Relaxed structures: Sn2GeSi

In Sn2GeSi, every Si atom was replaced by C, Ga or Sb. Each began in the structure of Sn2GeSi, and the atoms and the lattice relaxed within its symmetry.

Sn2GeSi (Cm), relaxed in PBE+D3 (CP2K):
{"group": "Cm", "cell": {"a": 6.087, "b": 5.589, "c": 6.127, "beta": 118.16}, "sites": [["Ge", "2a", 0.4867, 0.5, 0.9852], ["Si", "2a", 0.0795, 0.5, 0.5816], ["Sn", "2a", 0.0643, 0.5, 0.1205], ["Sn", "2a", 0.1195, 0, 0.5627]]}

Sn2GeC (Cm), unstable to distortion according to a learned potential, relaxed in PBEsol (GPAW) (doubtful):
{"group": "Cm", "cell": {"a": 5.596, "b": 5.27, "c": 5.689, "beta": 117.0}, "sites": [["C", "2a", 0.4177, 0, 0.4237], ["Ge", "2a", 0.0758, 0, 0.0754], ["Sn", "2a", 0.3227, 0.5, 0.4263], ["Sn", "2a", 0.4338, 0, 0.8246]]}

Sn2GeGa (Cm), relaxed in PBE+D3 (CP2K):
{"group": "Cm", "cell": {"a": 6.181, "b": 5.639, "c": 6.094, "beta": 117.28}, "sites": [["Ga", "2a", 0.4034, 0, 0.3787], ["Ge", "2a", 0.4628, 0.5, 0.9927], ["Sn", "2a", 0.4221, 0.5, 0.4811], ["Sn", "2a", 0.4617, 0, 0.8975]]}

Sn2GeSb (Cm), relaxed in PBE+D3 (CP2K):
{"group": "Cm", "cell": {"a": 6.463, "b": 5.882, "c": 6.399, "beta": 119.74}, "sites": [["Ge", "2a", 0.4914, 0.5, 0.0654], ["Sb", "2a", 0.0118, 0, 0.6323], ["Sn", "2a", 0.0422, 0.5, 0.0563], ["Sn", "2a", 0.4546, 0, 0.496]]}

Sn2GeGa (Cm), held on the lattice of Sn2GeSi, relaxed in PBEsol (GPAW):
{"group": "Cm", "cell": {"a": 5.986, "b": 5.507, "c": 6.028, "beta": 118.22}, "sites": [["Ga", "2a", 0.0934, 0.5, 0.6123], ["Ge", "2a", 0.0376, 0, 0.0153], ["Sn", "2a", 0.0408, 0.5, 0.0966], ["Sn", "2a", 0.0781, 0, 0.5258]]}

Sn2GeGa (Cm), held on the lattice of Sn2GeSi, relaxed in PBE+D3 (CP2K):
{"group": "Cm", "cell": {"a": 6.087, "b": 5.589, "c": 6.127, "beta": 118.15}, "sites": [["Ga", "2a", 0.1008, 0.5, 0.6124], ["Ge", "2a", 0.0321, 0, 0.0173], ["Sn", "2a", 0.0368, 0.5, 0.0965], ["Sn", "2a", 0.0804, 0, 0.5238]]}
